Relaxed structures: Y3ScCu4

In Y3ScCu4, every Cu atom was replaced by Mg, Rh, Au or Hg. Each began in the structure of Y3ScCu4, and the atoms and the lattice relaxed within its symmetry.

Y3ScRh4 (Im-3m), held on the lattice of Y3ScCu4, relaxed in PBE:
{"group": "Im-3m", "cell": {"a": 6.861}, "sites": [["Rh", "8c", 0.25, 0.25, 0.25], ["Sc", "2a", 0, 0, 0], ["Y", "6b", 0, 0, 0.5]]}
